Relaxed structures from a DFT study of Ga on In's site in InAs (F-43m)

They can include metastable forms and reference structures, such as a clean host or a free molecule. Learned potentials proposed many of the starting structures, and made any amorphous part.

A periodic cell (As27GaIn26), relaxed in r2SCAN+rVV10:
54
Lattice="9.1235 0 -9.1235 0 9.1235 -9.1235 9.1235 9.1235 0" pbc="T T T"
As 10.551 10.56 -16.816
As 16.799 16.802 -16.8
As 13.684 13.681 -16.735
In 9.121 6.107 -15.217
In 12.14 9.137 -15.226
In 15.203 12.17 -15.2
In 12.17 15.205 -15.202
As 10.645 7.606 -13.685
As 7.602 10.641 -13.684
As 13.687 10.632 -13.683
As 10.637 13.677 -13.691
As 16.734 13.681 -13.682
As 13.684 16.734 -13.687
In 9.125 9.126 -12.159
In 6.087 12.169 -12.161
In 12.172 12.171 -12.167
In 15.201 15.204 -12.167
In 3.028 9.131 -12.142
In 15.232 9.128 -12.14
In 9.137 15.222 -12.144
As 10.642 4.564 -10.646
As 7.597 7.6 -10.648
As 13.686 7.604 -10.644
As 4.564 10.647 -10.639
As 10.645 10.647 -10.646
As 16.812 10.562 -10.557
As 7.606 13.686 -10.641
As 13.683 13.685 -10.635
As 10.573 16.804 -10.571
In 6.104 3.022 -9.123
In 12.137 3.025 -9.12
In 3.027 6.111 -9.12
In 9.123 6.087 -9.124
In 15.225 6.105 -9.119
In 6.088 9.127 -9.12
In 12.161 9.126 -9.123
In 9.126 12.165 -9.119
Ga 9.122 18.231 -9.124
As 7.599 4.564 -7.605
As 4.562 7.61 -7.598
As 10.645 7.597 -7.602
As 7.602 10.645 -7.598
As 13.68 10.643 -7.606
As 10.641 13.689 -7.604
In 6.101 0.005 -6.103
In 3.04 3.047 -6.081
In 9.118 3.022 -6.106
In 6.082 6.088 -6.079
In 9.124 9.122 -6.082
As 4.562 4.56 -4.562
As 7.606 7.599 -4.558
As 10.643 10.64 -4.564
In 0.004 3.02 -3.016
In 3.046 6.086 -3.042

A periodic cell (As27GaIn26, charge -2), relaxed in r2SCAN+rVV10:
54
Lattice="9.1235 0 -9.1235 0 9.1235 -9.1235 9.1235 9.1235 0" pbc="T T T"
In 15.242 15.233 -18.219
As 10.537 10.568 -16.831
As 16.803 16.814 -16.793
As 13.684 13.673 -16.737
In 12.129 9.15 -15.238
In 15.204 12.171 -15.193
In 12.184 15.197 -15.188
In 18.221 15.228 -15.231
In 15.215 18.226 -15.229
As 10.638 7.604 -13.695
As 7.588 10.643 -13.696
As 13.687 10.615 -13.683
As 10.637 13.667 -13.69
As 16.737 13.679 -13.678
As 13.69 16.73 -13.68
In 12.168 6.099 -12.165
In 9.119 9.133 -12.17
In 6.092 12.177 -12.157
In 12.178 12.169 -12.164
In 15.193 15.193 -12.177
In 12.148 18.228 -12.15
In 15.248 9.141 -12.125
In 9.164 15.227 -12.126
As 10.638 4.565 -10.653
As 7.592 7.599 -10.653
As 4.553 10.649 -10.653
As 13.695 7.599 -10.637
As 10.645 10.636 -10.643
As 7.61 13.687 -10.639
As 13.686 13.685 -10.632
As 10.58 16.819 -10.564
As 16.825 10.573 -10.542
In 12.14 3.029 -9.118
In 9.122 6.092 -9.125
In 6.077 9.134 -9.127
In 12.172 9.129 -9.112
In 15.214 12.143 -9.138
In 9.131 12.171 -9.113
In 12.135 15.233 -9.143
Ga 9.113 18.221 -9.131
As 7.592 4.565 -7.609
As 4.553 7.606 -7.605
As 10.649 7.589 -7.596
As 7.603 10.634 -7.598
As 13.69 10.648 -7.594
As 10.644 13.697 -7.6
In 9.122 3.027 -6.104
In 6.085 6.101 -6.077
In 9.135 9.127 -6.07
In 12.154 12.17 -6.092
As 4.559 4.564 -4.565
As 10.656 10.645 -4.554
As 7.615 7.594 -4.545
In 9.113 12.138 -3.028

A periodic cell (As27GaIn26, charge -1, atomic moments summing to 0.7 μB), relaxed in r2SCAN+rVV10:
54
Lattice="9.1235 0 -9.1235 0 9.1235 -9.1235 9.1235 9.1235 0" pbc="T T T"
In 15.233 15.229 -18.229
As 10.544 10.561 -16.826
As 16.798 16.807 -16.795
As 13.68 13.674 -16.738
In 12.135 9.143 -15.233
In 15.203 12.174 -15.195
In 12.178 15.2 -15.192
In 18.23 15.228 -15.228
As 10.639 7.605 -13.691
As 7.596 10.643 -13.692
As 13.686 10.624 -13.683
As 10.633 13.673 -13.69
As 16.738 13.68 -13.679
As 13.687 16.734 -13.684
In 12.168 6.095 -12.165
In 9.121 9.132 -12.163
In 6.089 12.173 -12.16
In 12.176 12.174 -12.165
In 15.194 15.198 -12.176
In 15.241 9.14 -12.129
In 9.146 15.227 -12.135
In 12.148 18.238 -12.147
As 7.595 7.598 -10.651
As 10.641 4.565 -10.649
As 13.691 7.603 -10.64
As 4.559 10.645 -10.648
As 10.647 10.642 -10.645
As 7.607 13.685 -10.64
As 13.689 13.684 -10.631
As 10.578 16.808 -10.57
As 16.821 10.569 -10.547
In 12.139 3.022 -9.121
In 9.123 6.091 -9.123
In 6.084 9.131 -9.123
In 12.167 9.129 -9.116
In 15.223 12.143 -9.13
In 9.13 12.168 -9.115
In 12.141 15.23 -9.135
Ga 9.117 18.219 -9.129
As 7.598 4.565 -7.606
As 4.556 7.607 -7.605
As 10.648 7.594 -7.597
As 7.601 10.642 -7.597
As 13.686 10.646 -7.599
As 10.644 13.692 -7.601
In 9.124 3.022 -6.107
In 6.084 6.095 -6.079
In 9.13 9.128 -6.075
In 15.219 9.114 -6.105
In 12.159 12.169 -6.086
As 4.561 4.563 -4.564
As 7.608 7.6 -4.553
As 10.65 10.645 -4.557
In 9.119 12.141 -3.021

A periodic cell (As64GaIn63), relaxed in r2SCAN+rVV10:
128
Lattice="-12.1647 0 12.1647 0 12.1647 12.1647 -12.1647 12.1647 0" pbc="T T T"
In -3.01 3.009 0.001
In -9.151 9.152 0.002
In -3.012 0.002 3.011
In -6.081 3.04 3.04
In -0.004 3.009 3.009
In -9.123 6.085 3.041
In -3.041 6.082 3.04
In -6.085 9.126 3.041
In -12.165 9.151 3.014
In -9.154 12.167 3.012
As -4.561 4.561 4.561
As -7.602 7.603 4.563
As -10.645 10.645 4.561
As -13.686 13.684 4.562
In -9.124 3.041 6.084
In -3.041 3.041 6.082
In -6.082 6.081 6.082
In -15.204 9.125 6.081
In -9.124 9.125 6.08
In -3.04 9.124 6.085
In -12.165 12.165 6.082
In -9.126 15.205 6.08
As -7.603 4.561 7.603
As -10.643 7.603 7.603
As -4.562 7.602 7.602
As -13.684 10.645 7.604
As -7.603 10.643 7.604
As -16.727 13.685 7.603
As -10.645 13.684 7.604
As -13.684 16.726 7.603
In -6.084 3.042 9.125
In -15.204 6.079 9.125
In -9.124 6.081 9.124
In -3.04 6.085 9.124
In -18.248 9.125 9.126
In -12.164 9.124 9.124
In -6.079 9.124 9.124
In -15.205 12.165 9.124
In -9.124 12.165 9.124
In -12.165 15.206 9.124
In -6.079 15.202 9.125
In -9.124 18.248 9.127
In -9.151 0.002 9.153
In -12.162 3.008 9.156
In -3.009 12.163 9.154
In -12.16 21.314 9.151
As -10.645 4.56 10.645
As -13.685 7.604 10.645
As -7.602 7.603 10.644
As -16.725 10.645 10.646
As -10.644 10.644 10.645
As -4.559 10.644 10.646
As -19.767 13.684 10.645
As -13.685 13.685 10.645
As -7.603 13.684 10.645
As -16.725 16.727 10.644
As -10.645 16.726 10.646
As -13.682 19.768 10.644
In -9.155 3.01 12.163
In -12.166 6.082 12.164
In -15.206 9.124 12.165
In -9.124 9.123 12.164
In -3.012 9.15 12.164
In -18.247 12.165 12.165
In -12.165 12.165 12.165
In -6.082 12.164 12.164
In -15.205 15.206 12.165
In -9.124 15.205 12.165
In -18.249 18.245 12.168
In -12.164 18.249 12.166
Ga -12.163 24.322 12.166
As -22.893 13.6 13.6
As -13.604 22.888 13.603
As -13.686 4.561 13.684
As -16.727 7.603 13.686
As -10.645 7.602 13.684
As -19.769 10.646 13.685
As -13.685 10.644 13.685
As -7.604 10.644 13.684
As -16.725 13.684 13.685
As -10.644 13.684 13.685
As -4.561 13.684 13.684
As -19.785 16.707 13.679
As -13.682 16.725 13.684
As -7.603 16.726 13.685
As -16.711 19.78 13.679
As -10.644 19.768 13.686
In -9.125 6.079 15.205
In -12.165 9.123 15.205
In -6.08 9.124 15.203
In -15.205 12.165 15.206
In -9.124 12.165 15.206
In -18.249 15.204 15.204
In -12.164 15.205 15.206
In -15.203 18.248 15.204
As -13.685 7.602 16.727
As -16.725 10.644 16.727
As -10.645 10.644 16.726
As -19.784 13.679 16.711
As -13.683 13.683 16.727
As -7.602 13.685 16.727
As -22.816 16.707 16.708
As -16.725 16.725 16.727
As -10.644 16.726 16.726
As -19.767 19.767 16.726
As -13.679 19.781 16.713
As -16.71 22.813 16.71
In -9.124 9.125 18.25
In -18.247 12.168 18.247
In -12.164 12.163 18.249
In -24.325 18.245 18.245
In -18.247 18.246 18.247
In -12.168 18.245 18.249
In -18.246 24.325 18.247
In -15.203 15.203 18.251
As -13.682 10.643 19.77
As -16.709 13.676 19.784
As -10.644 13.684 19.768
As -19.767 16.725 19.769
As -13.677 16.707 19.786
As -22.813 19.779 19.781
As -16.726 19.767 19.768
As -19.782 22.814 19.784
As -16.71 16.708 22.815
As -19.782 19.782 22.816
As -13.6 13.598 22.894
As -22.889 22.889 22.89
In -18.246 18.246 24.326

A periodic cell (As27GaIn26), relaxed in HSE06:
54
Lattice="9.1235 0 -9.1235 0 9.1235 -9.1235 9.1235 9.1235 0" pbc="T T T"
As 10.551 10.56 -16.816
As 16.799 16.802 -16.8
As 13.684 13.681 -16.735
In 9.121 6.107 -15.217
In 12.14 9.137 -15.226
In 15.203 12.17 -15.2
In 12.17 15.205 -15.202
As 10.645 7.606 -13.685
As 7.602 10.641 -13.684
As 13.687 10.632 -13.683
As 10.637 13.677 -13.691
As 16.734 13.681 -13.682
As 13.684 16.734 -13.687
In 9.125 9.126 -12.159
In 6.087 12.169 -12.161
In 12.172 12.171 -12.167
In 15.201 15.204 -12.167
In 3.028 9.131 -12.142
In 15.232 9.128 -12.14
In 9.137 15.222 -12.144
As 10.642 4.564 -10.646
As 7.597 7.6 -10.648
As 13.686 7.604 -10.644
As 4.564 10.647 -10.639
As 10.645 10.647 -10.646
As 16.812 10.562 -10.557
As 7.606 13.686 -10.641
As 13.683 13.685 -10.635
As 10.573 16.804 -10.571
In 6.104 3.022 -9.123
In 12.137 3.025 -9.12
In 3.027 6.111 -9.12
In 9.123 6.087 -9.124
In 15.225 6.105 -9.119
In 6.088 9.127 -9.12
In 12.161 9.126 -9.123
In 9.126 12.165 -9.119
Ga 9.122 18.231 -9.124
As 7.599 4.564 -7.605
As 4.562 7.61 -7.598
As 10.645 7.597 -7.602
As 7.602 10.645 -7.598
As 13.68 10.643 -7.606
As 10.641 13.689 -7.604
In 6.101 0.005 -6.103
In 3.04 3.047 -6.081
In 9.118 3.022 -6.106
In 6.082 6.088 -6.079
In 9.124 9.122 -6.082
As 4.562 4.56 -4.562
As 7.606 7.599 -4.558
As 10.643 10.64 -4.564
In 0.004 3.02 -3.016
In 3.046 6.086 -3.042

A periodic cell (As27GaIn26, charge -2), relaxed in HSE06:
54
Lattice="9.1235 0 -9.1235 0 9.1235 -9.1235 9.1235 9.1235 0" pbc="T T T"
In 15.241 15.228 -18.214
As 10.548 10.573 -16.824
As 16.799 16.812 -16.789
As 13.683 13.67 -16.731
In 12.132 9.146 -15.236
In 15.208 12.168 -15.194
In 12.184 15.196 -15.185
In 18.216 15.223 -15.235
In 15.213 18.221 -15.228
As 10.634 7.604 -13.697
As 7.588 10.647 -13.696
As 13.687 10.621 -13.683
As 10.639 13.668 -13.688
As 16.735 13.68 -13.678
As 13.69 16.729 -13.681
In 12.168 6.102 -12.165
In 9.115 9.134 -12.173
In 12.176 12.167 -12.16
In 15.189 15.193 -12.181
In 12.146 18.222 -12.154
In 15.244 9.142 -12.127
In 9.161 15.226 -12.127
As 10.641 4.568 -10.653
As 7.592 7.6 -10.654
As 4.552 10.649 -10.657
As 13.698 7.599 -10.634
As 10.645 10.633 -10.641
As 7.609 13.688 -10.638
As 13.69 13.683 -10.635
As 10.584 16.813 -10.568
As 16.818 10.581 -10.548
In 12.143 3.027 -9.121
In 9.121 6.092 -9.125
In 6.075 9.134 -9.13
In 12.176 9.127 -9.109
In 15.213 12.143 -9.137
In 9.131 12.169 -9.114
In 12.134 15.225 -9.149
Ga 9.112 18.222 -9.134
As 7.593 4.568 -7.606
As 4.551 7.606 -7.61
As 10.651 7.59 -7.594
As 7.606 10.632 -7.598
As 13.692 10.65 -7.591
As 10.645 13.697 -7.6
In 9.124 3.026 -6.104
In 6.083 6.103 -6.078
In 9.138 9.127 -6.067
In 12.155 12.171 -6.091
As 4.56 4.569 -4.564
As 10.658 10.649 -4.552
As 7.615 7.597 -4.546
In 6.089 3.054 -3.035
In 9.11 12.14 -3.03

A periodic cell (As27GaIn26, charge -1, net moment 1 μB), relaxed in HSE06:
54
Lattice="9.1235 0 -9.1235 0 9.1235 -9.1235 9.1235 9.1235 0" pbc="T T T"
In 15.233 15.229 -18.229
As 10.544 10.561 -16.826
As 16.798 16.807 -16.795
As 13.68 13.674 -16.738
In 12.135 9.143 -15.233
In 15.203 12.174 -15.195
In 12.178 15.2 -15.192
In 18.23 15.228 -15.228
As 10.639 7.605 -13.691
As 7.596 10.643 -13.692
As 13.686 10.624 -13.683
As 10.633 13.673 -13.69
As 16.738 13.68 -13.679
As 13.687 16.734 -13.684
In 12.168 6.095 -12.165
In 9.121 9.132 -12.163
In 6.089 12.173 -12.16
In 12.176 12.174 -12.165
In 15.194 15.198 -12.176
In 15.241 9.14 -12.129
In 9.146 15.227 -12.135
In 12.148 18.238 -12.147
As 7.595 7.598 -10.651
As 10.641 4.565 -10.649
As 13.691 7.603 -10.64
As 4.559 10.645 -10.648
As 10.647 10.642 -10.645
As 7.607 13.685 -10.64
As 13.689 13.684 -10.631
As 10.578 16.808 -10.57
As 16.821 10.569 -10.547
In 12.139 3.022 -9.121
In 9.123 6.091 -9.123
In 6.084 9.131 -9.123
In 12.167 9.129 -9.116
In 15.223 12.143 -9.13
In 9.13 12.168 -9.115
In 12.141 15.23 -9.135
Ga 9.117 18.219 -9.129
As 7.598 4.565 -7.606
As 4.556 7.607 -7.605
As 10.648 7.594 -7.597
As 7.601 10.642 -7.597
As 13.686 10.646 -7.599
As 10.644 13.692 -7.601
In 9.124 3.022 -6.107
In 6.084 6.095 -6.079
In 9.13 9.128 -6.075
In 15.219 9.114 -6.105
In 12.159 12.169 -6.086
As 4.561 4.563 -4.564
As 7.608 7.6 -4.553
As 10.65 10.645 -4.557
In 9.119 12.141 -3.021

A periodic cell (As27GaIn26), relaxed in DD-RSH-CAM:
54
Lattice="9.1235 0 -9.1235 0 9.1235 -9.1235 9.1235 9.1235 0" pbc="T T T"
As 10.551 10.56 -16.816
As 16.799 16.802 -16.8
As 13.684 13.681 -16.735
In 9.121 6.107 -15.217
In 12.14 9.137 -15.226
In 15.203 12.17 -15.2
In 12.17 15.205 -15.202
As 10.645 7.606 -13.685
As 7.602 10.641 -13.684
As 13.687 10.632 -13.683
As 10.637 13.677 -13.691
As 16.734 13.681 -13.682
As 13.684 16.734 -13.687
In 9.125 9.126 -12.159
In 6.087 12.169 -12.161
In 12.172 12.171 -12.167
In 15.201 15.204 -12.167
In 3.028 9.131 -12.142
In 15.232 9.128 -12.14
In 9.137 15.222 -12.144
As 10.642 4.564 -10.646
As 7.597 7.6 -10.648
As 13.686 7.604 -10.644
As 4.564 10.647 -10.639
As 10.645 10.647 -10.646
As 16.812 10.562 -10.557
As 7.606 13.686 -10.641
As 13.683 13.685 -10.635
As 10.573 16.804 -10.571
In 6.104 3.022 -9.123
In 12.137 3.025 -9.12
In 3.027 6.111 -9.12
In 9.123 6.087 -9.124
In 15.225 6.105 -9.119
In 6.088 9.127 -9.12
In 12.161 9.126 -9.123
In 9.126 12.165 -9.119
Ga 9.122 18.231 -9.124
As 7.599 4.564 -7.605
As 4.562 7.61 -7.598
As 10.645 7.597 -7.602
As 7.602 10.645 -7.598
As 13.68 10.643 -7.606
As 10.641 13.689 -7.604
In 6.101 0.005 -6.103
In 3.04 3.047 -6.081
In 9.118 3.022 -6.106
In 6.082 6.088 -6.079
In 9.124 9.122 -6.082
As 4.562 4.56 -4.562
As 7.606 7.599 -4.558
As 10.643 10.64 -4.564
In 0.004 3.02 -3.016
In 3.046 6.086 -3.042

A periodic cell (As27GaIn26, charge -2), relaxed in DD-RSH-CAM:
54
Lattice="9.1235 0 -9.1235 0 9.1235 -9.1235 9.1235 9.1235 0" pbc="T T T"
In 15.24 15.227 -18.215
As 10.547 10.573 -16.824
As 16.799 16.812 -16.789
As 13.683 13.67 -16.731
In 12.132 9.147 -15.237
In 15.208 12.166 -15.194
In 12.184 15.195 -15.186
In 18.216 15.224 -15.234
In 15.213 18.221 -15.228
As 10.635 7.605 -13.697
As 7.588 10.647 -13.697
As 13.687 10.62 -13.683
As 10.639 13.667 -13.687
As 16.735 13.68 -13.678
As 13.69 16.729 -13.681
In 12.168 6.102 -12.166
In 9.115 9.134 -12.173
In 12.176 12.166 -12.161
In 15.19 15.192 -12.18
In 12.146 18.222 -12.154
In 15.244 9.142 -12.127
In 9.162 15.225 -12.128
As 10.64 4.569 -10.653
As 7.592 7.6 -10.654
As 4.552 10.649 -10.657
As 13.698 7.599 -10.634
As 10.645 10.633 -10.641
As 7.61 13.688 -10.638
As 13.689 13.683 -10.635
As 10.584 16.813 -10.568
As 16.819 10.581 -10.548
In 12.143 3.028 -9.12
In 9.121 6.092 -9.125
In 6.075 9.134 -9.13
In 12.176 9.127 -9.109
In 15.213 12.144 -9.138
In 9.131 12.168 -9.114
In 12.135 15.226 -9.149
Ga 9.112 18.222 -9.134
As 7.593 4.568 -7.606
As 4.551 7.607 -7.609
As 10.652 7.59 -7.594
As 7.606 10.632 -7.598
As 13.692 10.65 -7.591
As 10.645 13.698 -7.6
In 9.124 3.026 -6.104
In 6.083 6.104 -6.077
In 9.138 9.126 -6.067
In 12.155 12.172 -6.091
As 4.56 4.57 -4.564
As 10.658 10.65 -4.552
As 7.615 7.597 -4.545
In 6.089 3.055 -3.035
In 9.11 12.14 -3.03

A periodic cell (As27GaIn26, charge -1, net moment 1 μB), relaxed in DD-RSH-CAM:
54
Lattice="9.1235 0 -9.1235 0 9.1235 -9.1235 9.1235 9.1235 0" pbc="T T T"
In 15.233 15.229 -18.229
As 10.544 10.561 -16.826
As 16.798 16.807 -16.795
As 13.68 13.674 -16.738
In 12.135 9.143 -15.233
In 15.203 12.174 -15.195
In 12.178 15.2 -15.192
In 18.23 15.228 -15.228
As 10.639 7.605 -13.691
As 7.596 10.643 -13.692
As 13.686 10.624 -13.683
As 10.633 13.673 -13.69
As 16.738 13.68 -13.679
As 13.687 16.734 -13.684
In 12.168 6.095 -12.165
In 9.121 9.132 -12.163
In 6.089 12.173 -12.16
In 12.176 12.174 -12.165
In 15.194 15.198 -12.176
In 15.241 9.14 -12.129
In 9.146 15.227 -12.135
In 12.148 18.238 -12.147
As 7.595 7.598 -10.651
As 10.641 4.565 -10.649
As 13.691 7.603 -10.64
As 4.559 10.645 -10.648
As 10.647 10.642 -10.645
As 7.607 13.685 -10.64
As 13.689 13.684 -10.631
As 10.578 16.808 -10.57
As 16.821 10.569 -10.547
In 12.139 3.022 -9.121
In 9.123 6.091 -9.123
In 6.084 9.131 -9.123
In 12.167 9.129 -9.116
In 15.223 12.143 -9.13
In 9.13 12.168 -9.115
In 12.141 15.23 -9.135
Ga 9.117 18.219 -9.129
As 7.598 4.565 -7.606
As 4.556 7.607 -7.605
As 10.648 7.594 -7.597
As 7.601 10.642 -7.597
As 13.686 10.646 -7.599
As 10.644 13.692 -7.601
In 9.124 3.022 -6.107
In 6.084 6.095 -6.079
In 9.13 9.128 -6.075
In 15.219 9.114 -6.105
In 12.159 12.169 -6.086
As 4.561 4.563 -4.564
As 7.608 7.6 -4.553
As 10.65 10.645 -4.557
In 9.119 12.141 -3.021
